MgInVH6 (P-6m2)

MgInVH6 was modelled from MgInVF6 (P312) by replacing F by H.

Method
We optimised the atoms and lattice with plane-wave PBEsol in GPAW, keeping the symmetry. We then ran the hybrid HSE06 (VASP) and PBEsol+U (VASP; U = 3.1 eV on V d) on the result. For comparison we relaxed it with r2SCAN (VASP).

Computing times, on virtual CPUs of a shared Intel Xeon server
Method | k-points | One run
PBEsol (GPAW) | 7×7×5 | 2.2 min on 2 CPUs
PBEsol+U (VASP) | 7×7×5 | not given
r2SCAN (VASP) | 7×7×5 | not given
mBEEF (VASP) | 7×7×5 | not given
HSE06 (VASP) | 4×4×3 | not given
RPA@PBEsol (VASP) | n/a | not given
PBEsol+DMFT (w2dynamics) | 8×8×8 | not given
One run is the wall time to compute the 9-atom cell from scratch, at fixed geometry with those k-points, plus any analysis of its bands, orbitals and charges, which differs between methods. The RPA's time for a cell covers about twenty starts of its program, on the primitive cell and several k-meshes, which count as one run. DMFT's k-points and times are for primitive cells, which can have fewer atoms, and one run covers its bands and all the iterations of its loop.

A machine-learned potential finds that this structure, once disturbed, distorts and gains at least 94 meV per atom. The density of states is a broadened average over interpolated bands, and can be 20% or more from the value at the Fermi level itself. Bulk MgInVH6 was computed with parallel spins. At its relaxed geometry under PBEsol, one antiparallel start ends within 15 meV per magnetic atom, so the true order is left open. A review of the runs doubts the spin moment per atom from HSE06 (VASP), as the k-mesh, or the interpolation on it, may be too coarse.

Structure
{"space_group": "P-6m2 (No. 187)", "abc_angstrom": [4.889, 4.889, 4.423], "angles": [90, 90, 120], "sites": [["H", "6n", 0.3636, 0.1818, 0.2611], ["Mg", "1a", 0, 0, 0], ["V", "1e", 0.6667, 0.3333, 0], ["In", "1d", 0.3333, 0.6667, 0.5]]}

Properties
Method | Formation energy (eV/atom) | Spin moment per atom (μB) | Volume per atom (Å³) | Density of states at E_F (states/eV per atom)
PBEsol | 0.092 | 0.17 | 10.17 | 0.24
HSE06 | n/a | 0.23 | n/a | n/a
PBEsol+U | n/a | 0.21 | n/a | 0.13
r2SCAN | 0.055 | 0.20 | 10.79 | 0.16

It has no band gap in PBEsol, and the states at the Fermi level are mainly V d. Dynamical mean-field theory (PBEsol+DMFT in w2dynamics; U = 5.8 eV and J = 0.64 eV on V d) describes the paramagnet at 600 K. Such results depend on U and J. The paramagnet is a metal whose quasiparticles are damped, so its mass enhancement is rough. It has a mass enhancement of 2.2 and unscreened d moments of up to 1.8 μB.

Stability
In PBEsol it is unstable against its elements. The RPA's numerical error is about 5 meV per atom in a crystal with a clear gap and 15 in one without (40 in a magnetic metal), or at times three times that, so it doesn't resolve smaller differences. In RPA@PBEsol (VASP), at the PBEsol geometry and so with some strain energy, this crystal's formation energy from the elements is 0.166 eV/atom.